Relaxed structures: Sc2ZnGeN4

Biaxial strain was applied to Sc2ZnGeN4 in the (110) plane. Positive strain is tensile. The atoms and the rest of the lattice relaxed, so that the only stress is the imposed one.

Sc2ZnGeN4 (I-4), relaxed in r2SCAN:
{"group": "I-4", "cell": {"a": 4.688, "c": 9.351}, "sites": [["Ge", "2a", 0, 0, 0], ["N", "8g", 0.2283, 0.7682, 0.1175], ["Sc", "2b", 0, 0, 0.5], ["Sc", "2d", 0, 0.5, 0.75], ["Zn", "2c", 0, 0.5, 0.25]]}

Sc2ZnGeN4 (I-4), +0.8% biaxial strain in the (110) plane, relaxed in r2SCAN:
{"group": "C2", "cell": {"a": 6.578, "b": 9.426, "c": 4.686, "beta": 134.51}, "sites": [["Ge", "2a", 0, 0.9999, 0], ["N", "4c", 0.229, 0.1181, 0.9963], ["N", "4c", 0.2305, 0.8833, 0.4586], ["Sc", "2a", 0, 0.4986, 0], ["Sc", "2b", 0, 0.7492, 0.5], ["Zn", "2b", 0, 0.2496, 0.5]]}

Sc2ZnGeN4 (I-4), +0.8% biaxial strain in the (110) plane, relaxed in PBEsol:
{"group": "C2", "cell": {"a": 6.554, "b": 9.393, "c": 4.669, "beta": 134.49}, "sites": [["Ge", "2a", 0, 0.9998, 0], ["N", "4c", 0.23, 0.1186, 0.996], ["N", "4c", 0.2317, 0.8828, 0.4609], ["Sc", "2a", 0, 0.4986, 0], ["Sc", "2b", 0, 0.7491, 0.5], ["Zn", "2b", 0, 0.2496, 0.5]]}

Sc2ZnGeN4 (I-4), +1.6% biaxial strain in the (110) plane, relaxed in r2SCAN:
{"group": "C2", "cell": {"a": 6.53, "b": 9.501, "c": 4.685, "beta": 134.04}, "sites": [["Ge", "2a", 0, 0.9997, 0], ["N", "4c", 0.2292, 0.884, 0.4571], ["N", "4c", 0.2297, 0.1186, 0.9963], ["Sc", "2a", 0, 0.4974, 0], ["Sc", "2b", 0, 0.7485, 0.5], ["Zn", "2b", 0, 0.2493, 0.5]]}

Sc2ZnGeN4 (I-4), +1.6% biaxial strain in the (110) plane, relaxed in PBEsol:
{"group": "C2", "cell": {"a": 6.502, "b": 9.468, "c": 4.667, "beta": 134.0}, "sites": [["Ge", "2a", 0, 0.9997, 0], ["N", "4c", 0.2304, 0.8836, 0.4595], ["N", "4c", 0.2307, 0.1192, 0.9959], ["Sc", "2a", 0, 0.4973, 0], ["Sc", "2b", 0, 0.7483, 0.5], ["Zn", "2b", 0, 0.2492, 0.5]]}

Sc2ZnGeN4 (I-4), +2.4% biaxial strain in the (110) plane, relaxed in r2SCAN:
{"group": "C2", "cell": {"a": 6.485, "b": 9.576, "c": 4.687, "beta": 133.59}, "sites": [["Ge", "2a", 0, 0.9996, 0], ["N", "4c", 0.228, 0.8846, 0.4557], ["N", "4c", 0.2304, 0.119, 0.9965], ["Sc", "2a", 0, 0.4964, 0], ["Sc", "2b", 0, 0.7479, 0.5], ["Zn", "2b", 0, 0.249, 0.5]]}

Sc2ZnGeN4 (I-4), +2.4% biaxial strain in the (110) plane, relaxed in PBEsol:
{"group": "C2", "cell": {"a": 6.455, "b": 9.542, "c": 4.667, "beta": 133.54}, "sites": [["Ge", "2a", 0, 0.9995, 0], ["N", "4c", 0.2292, 0.8843, 0.4581], ["N", "4c", 0.2314, 0.1196, 0.9959], ["Sc", "2a", 0, 0.4962, 0], ["Sc", "2b", 0, 0.7477, 0.5], ["Zn", "2b", 0, 0.2489, 0.5]]}

Sc2ZnGeN4 (I-4), +2.4% biaxial strain in the (110) plane, other dimensions held, relaxed in r2SCAN:
{"group": "C2", "cell": {"a": 6.631, "b": 9.576, "c": 4.745, "beta": 134.32}, "sites": [["Ge", "2a", 0, 0.9997, 0], ["N", "4c", 0.2286, 0.884, 0.4576], ["N", "4c", 0.2303, 0.1177, 0.9988], ["Sc", "2a", 0, 0.4983, 0], ["Sc", "2b", 0, 0.7489, 0.5], ["Zn", "2b", 0, 0.2496, 0.5]]}

Sc2ZnGeN4 (I-4), +2.4% biaxial strain in the (110) plane, other dimensions held, relaxed in PBEsol:
{"group": "C2", "cell": {"a": 6.608, "b": 9.542, "c": 4.729, "beta": 134.32}, "sites": [["Ge", "2a", 0, 0.0003, 0], ["N", "4c", 0.2301, 0.1164, 0.4601], ["N", "4c", 0.2329, 0.8817, 0.0016], ["Sc", "2a", 0, 0.5018, 0], ["Sc", "2b", 0, 0.7511, 0.5], ["Zn", "2b", 0, 0.2505, 0.5]]}
